Crystal record: Mg2Hf2Pt4SbAs3 (C2)

Mg2Hf2Pt4SbAs3 was built from MgHfPt2Sb2 (I-42d) by replacing 75% of the Sb by As in an ordered pattern.

Method
Structure relaxed by r2SCAN in the program VASP. Relaxed separately: PBEsol (VASP) and the machine-learned potential PET-OMAD-S.

Computing times, on virtual CPUs of a shared Intel Xeon server
Method | k-points | One run
r2SCAN (VASP) | 7×7×7 | 3.8 min on 16 CPUs
PBEsol (VASP) | 7×7×7 | 3.4 min on 6 CPUs
mBEEF (VASP) | 7×7×7 | 4.4 min on 8 CPUs
HSE06 (VASP) | 6×6×6 | 2.3 h on 16 CPUs
PET-OMAD-S | n/a | under 1 s on 1 CPU
One run is the wall time to compute the 12-atom cell from scratch, at fixed geometry with those k-points, plus any analysis of its bands, orbitals and charges, which differs between methods. HSE06 (VASP) takes its exact exchange from every second k-point along each axis.

Structure
data_Mg2Hf2Pt4SbAs3
_symmetry_space_group_name_H-M 'C2'
_symmetry_Int_Tables_number 5
_cell_length_a 8.693
_cell_length_b 12.385
_cell_length_c 6.126
_cell_angle_alpha 90
_cell_angle_beta 134.45
_cell_angle_gamma 90
loop_
_atom_site_label
_atom_site_fract_x
_atom_site_fract_y
_atom_site_fract_z
Mg1 0 0.7482 0.5
Mg2 0 0.0012 0
As1 0 0.5039 0.5
Sb1 0 0.9941 0.5
As2 0 0.246 0
As3 0 0.7539 0
Hf1 0 0.2507 0.5
Hf2 0 0.5008 0
Pt1 0.2528 0.1267 0.5114
Pt2 0.2635 0.874 0.0168

Stability
At 0 K, PET-OMAD-S finds no imaginary vibration at the zone centre. Its r2SCAN energy of mixing from MgHfPt2Sb2 and MgHfPt2As2 in the I-42d structure is +13 meV/atom.

Properties
Method | Formation energy (eV/atom) | Volume per atom (Å³) | Bulk modulus (GPa)
r2SCAN | −0.920 | 19.62 | n/a
PBEsol | −0.811 | 19.40 | n/a
PET-OMAD-S | −0.779 | 19.52 | 116

It has no band gap in r2SCAN.